Relaxed structures: Pd3AuSb8

Films of Pd3AuSb8 with (0001) faces were cut to different thicknesses. Each has the bulk's composition, and bare surfaces. Indices refer to the conventional cell of the ordered crystal (R-3). On the cubic axes of the simpler crystal in which Pd and Au aren't told apart, (0001) is of the type {111}. The in-plane lattice was held at the bulk's, and all atoms relaxed.

The (0001) surface of Pd3AuSb8 (R-3), 3.8 Å film, relaxed in r2SCAN:
12
Lattice="9.2862 0 0 -4.6431 8.0421 0 0 0 15.8806" pbc="T T F"
Sb 0 0 7.042
Sb -2.24 4.068 7.082
Sb 2.24 4.068 7.082
Sb 0 7.948 7.082
Pd 0 2.681 7.94
Au 4.643 2.681 7.94
Pd -2.322 6.702 7.94
Pd 2.322 6.702 7.94
Sb 2.24 1.293 8.799
Sb 7.046 1.293 8.799
Sb 0 5.361 8.839
Sb 4.643 5.455 8.799

The (0001) surface of Pd3AuSb8 (R-3), 3.8 Å film, relaxed in PBEsol:
12
Lattice="9.1966 0 0 -4.5983 7.9645 0 0 0 15.8806" pbc="T T F"
Sb 0 0 7.033
Sb -2.221 4.028 7.073
Sb 2.221 4.028 7.073
Sb 0 7.874 7.073
Pd 0 2.655 7.94
Au 4.598 2.655 7.94
Pd -2.299 6.637 7.94
Pd 2.299 6.637 7.94
Sb 2.221 1.282 8.808
Sb 6.976 1.282 8.808
Sb 0 5.31 8.848
Sb 4.598 5.4 8.808

The (0001) surface of Pd3AuSb8 (R-3), 7.5 Å film, relaxed in r2SCAN:
24
Lattice="9.2862 0 0 -4.6431 8.0421 0 0 0 19.6504" pbc="T T F"
Sb 0 0 6.428
Sb 6.686 1.18 6.765
Sb 2.322 1.661 6.765
Sb 4.921 5.2 6.765
Pd -0.11 2.506 7.887
Pd 2.528 6.694 7.887
Pd -2.418 6.885 7.887
Au 4.643 2.681 8.076
Sb 0 5.361 8.358
Sb 3.48 0.588 9.43
Sb 7.037 2.72 9.43
Sb 3.412 4.734 9.43
Sb 1.163 2.093 10.22
Sb -3.412 5.989 10.22
Sb 2.249 8.003 10.22
Sb 0 5.361 11.293
Au 0 0 11.574
Pd 4.754 0.175 11.763
Pd 2.418 3.838 11.763
Pd 6.758 4.029 11.763
Sb 2.321 1.019 12.885
Sb 7.243 1.5 12.885
Sb 4.365 5.523 12.885
Sb 4.643 2.681 13.222

The (0001) surface of Pd3AuSb8 (R-3), 7.5 Å film, relaxed in PBEsol:
24
Lattice="9.1966 0 0 -4.5983 7.9645 0 0 0 19.6504" pbc="T T F"
Sb 0 0 6.446
Sb 6.59 1.151 6.849
Sb 2.3 1.682 6.849
Sb 4.905 5.132 6.849
Pd -0.174 2.475 7.846
Pd 2.542 6.576 7.846
Pd -2.368 6.877 7.846
Au 4.598 2.655 8.126
Sb 0 5.31 8.356
Sb 3.489 0.552 9.493
Sb 6.974 2.746 9.493
Sb 3.332 4.667 9.493
Sb 1.109 2.103 10.157
Sb -3.332 5.953 10.157
Sb 2.223 7.874 10.157
Sb 0 5.31 11.295
Au 0 0 11.524
Pd 4.772 0.18 11.805
Pd 2.368 3.742 11.805
Pd 6.655 4.043 11.805
Sb 2.299 0.973 12.802
Sb 7.205 1.504 12.802
Sb 4.292 5.487 12.802
Sb 4.598 2.655 13.204

The (0001) surface of Pd3AuSb8 (R-3), 11.3 Å film, relaxed in r2SCAN:
36
Lattice="9.2862 0 0 -4.6431 8.0421 0 0 0 23.4202" pbc="T T F"
Sb 0 0 6.38
Sb 6.67 1.16 6.825
Sb 2.313 1.685 6.825
Sb 4.946 5.196 6.825
Pd -0.032 2.503 7.879
Pd -2.46 6.819 7.879
Pd 2.492 6.763 7.879
Au 4.643 2.681 8.127
Sb 0 5.361 8.17
Sb 3.445 0.538 9.378
Sb 7.098 2.714 9.378
Sb 3.386 4.79 9.378
Sb 1.17 2.043 10.229
Sb -3.459 6.007 10.229
Sb 2.289 8.034 10.229
Sb 0 5.361 11.065
Au 0 0 11.71
Pd 4.643 0 11.71
Pd -2.322 4.021 11.71
Pd 2.322 4.021 11.71
Sb 4.643 2.681 12.355
Sb 2.354 0.008 13.191
Sb 8.102 2.035 13.191
Sb 3.473 5.999 13.191
Sb 1.257 3.252 14.042
Sb -2.455 5.328 14.042
Sb 1.198 7.504 14.042
Sb 4.643 2.681 15.25
Au 0 5.361 15.294
Pd 7.103 1.223 15.542
Pd 2.151 1.279 15.542
Pd 4.675 5.539 15.542
Sb -0.303 2.846 16.595
Sb 2.33 6.357 16.595
Sb -2.027 6.882 16.595
Sb 0 0 17.04

The (0001) surface of Pd3AuSb8 (R-3), 11.3 Å film, relaxed in PBEsol:
36
Lattice="9.1966 0 0 -4.5983 7.9645 0 0 0 23.4202" pbc="T T F"
Sb 0 0 6.451
Sb 6.585 1.16 6.869
Sb 2.311 1.682 6.869
Sb 4.9 5.122 6.869
Pd -0.056 2.47 7.866
Pd 2.487 6.681 7.866
Pd -2.432 6.778 7.866
Au 4.598 2.655 8.156
Sb 0 5.31 8.179
Sb 3.426 0.513 9.413
Sb 7.04 2.71 9.413
Sb 3.33 4.741 9.413
Sb 1.135 2.035 10.228
Sb -3.403 5.964 10.228
Sb 2.268 7.93 10.228
Sb 0 5.31 11.075
Au 0 0 11.71
Pd 4.598 0 11.71
Pd -2.299 3.982 11.71
Pd 2.299 3.982 11.71
Sb 4.598 2.655 12.345
Sb 2.33 0.035 13.192
Sb 8.001 2 13.192
Sb 3.464 5.929 13.192
Sb 1.269 3.223 14.007
Sb -2.441 5.254 14.007
Sb 1.173 7.452 14.007
Sb 4.598 2.655 15.241
Au 0 5.31 15.264
Pd 7.03 1.187 15.555
Pd 2.111 1.283 15.555
Pd 4.654 5.495 15.555
Sb -0.301 2.842 16.552
Sb 2.288 6.283 16.552
Sb -1.986 6.804 16.552
Sb 0 0 16.97
